Na2CdSnTe4 (I-42m)

The starting structure is that of NaInTe2 (I4/mcm), with In replaced by equal parts of Cd and Sn in one ordered arrangement.

How was it computed?
GPAW relaxed the cell in PBEsol, with GPAW's PBE PAW data sets, plane waves to 550 eV, Gaussian smearing of 0.02 eV. That geometry also served for the hybrid HSE06@PBE (GPAW). A copy was also relaxed with the machine-learned potential PET-OMAD-S.

Computing times, on virtual CPUs of a shared server
Method | k-points | One run
PBEsol (GPAW) | 5×5×5 | 2.8 min on 2 CPUs
HSE06@PBE (GPAW) | 3×3×3 | 2.3 min on 2 CPUs
PET-OMAD-S | n/a | under 1 s on 1 CPU
One run is the wall time to compute the 8-atom cell from scratch, at fixed geometry with those k-points, plus any analysis of its bands, orbitals and charges, which differs between methods.

Spin-orbit coupling is left out of the properties listed below, though the crystal holds Te.

Where are the atoms?
The crystal is tetragonal (I-42m). Its primitive cell in extended XYZ format, in Å:
8
Lattice="-4.0994 4.0994 3.5419 4.0994 -4.0994 3.5419 4.0994 4.0994 -3.5419" pbc="T T T"
Na 0 4.099 0
Na 4.099 0 0
Cd 0 0 3.542
Sn 0 0 0
Te 1.545 1.545 5.369
Te 1.545 -1.545 1.714
Te -1.545 1.545 1.714
Te 2.554 2.554 1.827

Cd has 4 Te at 2.85 Å; Sn has 4 Te at 2.78 Å.

What does the calculation predict?
Property | PBEsol | HSE06@PBE | PET-OMAD-S
Band gap (eV) | 0.20 | 0.85 | n/a
Formation energy (eV/atom) | −0.495 | n/a | −0.499
Volume per atom (Å³) | 29.76 | n/a | 29.66
Bulk modulus (GPa) | 24 | n/a | 23
Shear modulus (GPa) | 7 | n/a | 9
Highest TO phonon at Γ (cm⁻¹) | 190 | n/a | 189

What is known of its stability?
At 0 K, PBEsol finds no imaginary vibration at the zone centre.